MgInP (P3m1)

MgInP was derived from CaInP (P3m1) by replacing Ca by Mg.

The geometry is from r2SCAN (VASP, 520 eV cutoff) under symmetry constraints. Single-point runs followed with PBEsol+D3 (GPAW). Values from PBEsol (VASP) and the machine-learned potential PET-OMat-S follow a separate relaxation.

Computing times, on virtual CPUs of a shared Intel Xeon server
Method | k-points | One run
r2SCAN (VASP) | 11×11×7 | not given
PBEsol (VASP) | 11×11×7 | not given
PBEsol+D3 (GPAW) | 11×11×7 | 72 s on 2 CPUs
SCAN (GPAW) | 11×11×7 | 2.6 min on 2 CPUs
HSE06 (VASP) | 10×10×6 | not given
PET-OMat-S | n/a | under 1 s on 1 CPU
One run is the wall time to compute the 3-atom cell from scratch, at fixed geometry with those k-points, plus any analysis of its bands, orbitals and charges, which differs between methods. HSE06 (VASP) takes its exact exchange from every second k-point along each axis.

The formation energy's elemental references include orthorhombic P. The Fermi velocity is from interpolated bands, which at times puts it 10 to 20% too low. The density of states is a broadened average over interpolated bands, and can be 20% or more from the value at the Fermi level itself.

Trigonal, P3m1 (No. 156), with a = 3.889 Å, c = 5.155 Å
P 1c (2/3, 1/3, 0.738)
Mg 1a (0, 0, 0.986)
In 1b (1/3, 2/3, 0.450)

At 0 K, PBEsol finds no imaginary vibration at the zone centre.

Property | Method and value
Formation energy (eV/atom) | r2SCAN gives −0.324, PBEsol gives −0.242, PET-OMat-S gives −0.237
Volume per atom (Å³) | r2SCAN gives 22.51, PBEsol gives 21.98, PET-OMat-S gives 23.27
Bulk modulus (GPa) | PBEsol gives 48, PET-OMat-S gives 38
Density of states at E_F (states/eV per atom) | r2SCAN gives 0.13, PBEsol gives 0.16, PBEsol+D3 gives 0.16
Shear modulus (GPa) | PBEsol gives 24, PET-OMat-S gives 16
Debye temperature from elasticity (K) | PBEsol gives 280, PET-OMat-S gives 229
Highest phonon at Γ (cm⁻¹) | PBEsol gives 255, PET-OMat-S gives 239
Mean Fermi velocity (10⁵ m/s) | PBEsol gives 7.5, PBEsol+D3 gives 7.2

It has no band gap in r2SCAN. It has none in HSE06 either.